Relaxed structures: Ta2N

One point defect at a time was put into Ta2N: N vacancy (site 1 of 2); H interstitial. The perfect cell has 27 atoms. Its lattice was held, and the atoms relaxed.

A neutral N vacancy (site 1 of 2) in Ta2N (P-31m), 27-atom cell, relaxed in r2SCAN (VASP):
{"group": "R32", "cell": {"a": 9.177, "c": 14.81}, "sites": [["N", "6c", 0, 0, 0.1656], ["N", "9d", 0, 0.334, 0], ["N", "9e", 0, 0.6644, 0.5], ["Ta", "18f", 0.1094, 0.2223, 0.7499], ["Ta", "18f", 0.1096, 0.5562, 0.7482], ["Ta", "18f", 0.1101, 0.8876, 0.4163]]}

A neutral H interstitial in Ta2N (P-31m), 27-atom cell, relaxed in r2SCAN (VASP):
{"group": "R-3m", "cell": {"a": 9.177, "c": 14.81}, "sites": [["H", "3a", 0, 0, 0], ["N", "3b", 0, 0, 0.5], ["N", "6c", 0, 0, 0.1682], ["N", "18f", 0, 0.3335, 0], ["Ta", "18h", 0.1109, 0.2219, 0.5819], ["Ta", "18h", 0.1109, 0.2219, 0.9154], ["Ta", "18h", 0.111, 0.5555, 0.9156]]}
